Relaxed structures: CaY2AlO

One point defect at a time was put into CaY2AlO: O vacancy; Y-on-Al antisite; Ca vacancy. The perfect cell has 30 atoms. Its lattice was held, and the atoms relaxed.

A neutral O vacancy in CaY2AlO (P4/mmm), 30-atom cell, relaxed in r2SCAN:
{"group": "C2/m", "cell": {"a": 13.382, "b": 9.501, "c": 10.554, "beta": 108.02}, "sites": [["Al", "4f", 0.25, 0.25, 0.5], ["Al", "8j", 0.0841, 0.2499, 0.8335], ["Ca", "4i", 0.082, 0.5, 0.3324], ["Ca", "4i", 0.083, 0, 0.3322], ["Ca", "4i", 0.2495, 0.5, 0.9999], ["O", "2d", 0, 0.5, 0.5], ["O", "4i", 0.1641, 0.5, 0.1648], ["O", "4i", 0.1666, 0, 0.1659], ["Y", "2a", 0, 0, 0], ["Y", "2b", 0, 0.5, 0], ["Y", "4h", 0, 0.254, 0.5], ["Y", "4i", 0.1675, 0.5, 0.6665], ["Y", "4i", 0.1705, 0, 0.6695], ["Y", "8j", 0.1658, 0.2496, 0.1658]]}

A neutral O vacancy in CaY2AlO (P4/mmm), 30-atom cell, relaxed in PBEsol:
{"group": "C2/m", "cell": {"a": 13.266, "b": 9.406, "c": 10.471, "beta": 108.16}, "sites": [["Al", "4f", 0.25, 0.25, 0.5], ["Al", "8j", 0.0841, 0.25, 0.8335], ["Ca", "4i", 0.0822, 0.5, 0.3325], ["Ca", "4i", 0.0831, 0, 0.3324], ["Ca", "4i", 0.2496, 0.5, 0.9999], ["O", "2d", 0, 0.5, 0.5], ["O", "4i", 0.1646, 0.5, 0.1652], ["O", "4i", 0.1664, 0, 0.1659], ["Y", "2a", 0, 0, 0], ["Y", "2b", 0, 0.5, 0], ["Y", "4h", 0, 0.254, 0.5], ["Y", "4i", 0.1676, 0.5, 0.6666], ["Y", "4i", 0.1703, 0, 0.6697], ["Y", "8j", 0.166, 0.2496, 0.166]]}

A neutral Y-on-Al antisite in CaY2AlO (P4/mmm), 30-atom cell, relaxed in r2SCAN:
{"group": "C2/m", "cell": {"a": 13.382, "b": 9.501, "c": 10.554, "beta": 108.02}, "sites": [["Al", "2c", 0, 0, 0.5], ["Al", "4i", 0.1661, 0.5, 0.1636], ["Al", "4i", 0.1672, 0, 0.1671], ["Ca", "4g", 0, 0.2509, 0], ["Ca", "8j", 0.1682, 0.2428, 0.6694], ["O", "4f", 0.25, 0.25, 0.5], ["O", "8j", 0.0849, 0.2457, 0.8385], ["Y", "2d", 0, 0.5, 0.5], ["Y", "4e", 0.25, 0.25, 0], ["Y", "4i", 0.0837, 0, 0.8423], ["Y", "4i", 0.0859, 0.5, 0.8375], ["Y", "4i", 0.2492, 0.5, 0.5022], ["Y", "8j", 0.0836, 0.2444, 0.3305]]}

A neutral Y-on-Al antisite in CaY2AlO (P4/mmm), 30-atom cell, relaxed in PBEsol:
{"group": "C2/m", "cell": {"a": 13.266, "b": 9.406, "c": 10.471, "beta": 108.16}, "sites": [["Al", "2c", 0, 0, 0.5], ["Al", "4i", 0.1663, 0.5, 0.1638], ["Al", "4i", 0.1674, 0, 0.1672], ["Ca", "4g", 0, 0.2512, 0], ["Ca", "8j", 0.1684, 0.2425, 0.6694], ["O", "4f", 0.25, 0.25, 0.5], ["O", "8j", 0.0844, 0.2467, 0.8377], ["Y", "2d", 0, 0.5, 0.5], ["Y", "4e", 0.25, 0.25, 0], ["Y", "4i", 0.0836, 0, 0.8417], ["Y", "4i", 0.0855, 0.5, 0.8367], ["Y", "4i", 0.2482, 0.5, 0.502], ["Y", "8j", 0.0837, 0.2444, 0.3307]]}

A neutral Ca vacancy in CaY2AlO (P4/mmm), 30-atom cell, relaxed in r2SCAN:
{"group": "C2/m", "cell": {"a": 13.382, "b": 9.501, "c": 10.554, "beta": 108.02}, "sites": [["Al", "4h", 0, 0.251, 0.5], ["Al", "8j", 0.1733, 0.2564, 0.1697], ["Ca", "2b", 0, 0.5, 0], ["Ca", "4i", 0.1565, 0, 0.6565], ["Ca", "4i", 0.1577, 0.5, 0.6632], ["O", "4i", 0.0827, 0.5, 0.8361], ["O", "4i", 0.0829, 0, 0.8299], ["O", "4i", 0.2484, 0, 0.4943], ["Y", "4f", 0.25, 0.25, 0.5], ["Y", "4i", 0.0878, 0.5, 0.3289], ["Y", "4i", 0.089, 0, 0.3106], ["Y", "4i", 0.2429, 0, 0.0036], ["Y", "8j", 0.0791, 0.2448, 0.8443]]}

A neutral Ca vacancy in CaY2AlO (P4/mmm), 30-atom cell, relaxed in PBEsol:
{"group": "C2/m", "cell": {"a": 13.266, "b": 9.406, "c": 10.471, "beta": 108.16}, "sites": [["Al", "4h", 0, 0.2509, 0.5], ["Al", "8j", 0.1737, 0.2567, 0.1698], ["Ca", "2b", 0, 0.5, 0], ["Ca", "4i", 0.1564, 0, 0.6566], ["Ca", "4i", 0.1578, 0.5, 0.663], ["O", "4i", 0.0827, 0, 0.8306], ["O", "4i", 0.0829, 0.5, 0.8361], ["O", "4i", 0.2483, 0, 0.4945], ["Y", "4f", 0.25, 0.25, 0.5], ["Y", "4i", 0.0876, 0.5, 0.3291], ["Y", "4i", 0.089, 0, 0.3112], ["Y", "4i", 0.2431, 0, 0.0036], ["Y", "8j", 0.079, 0.2451, 0.844]]}
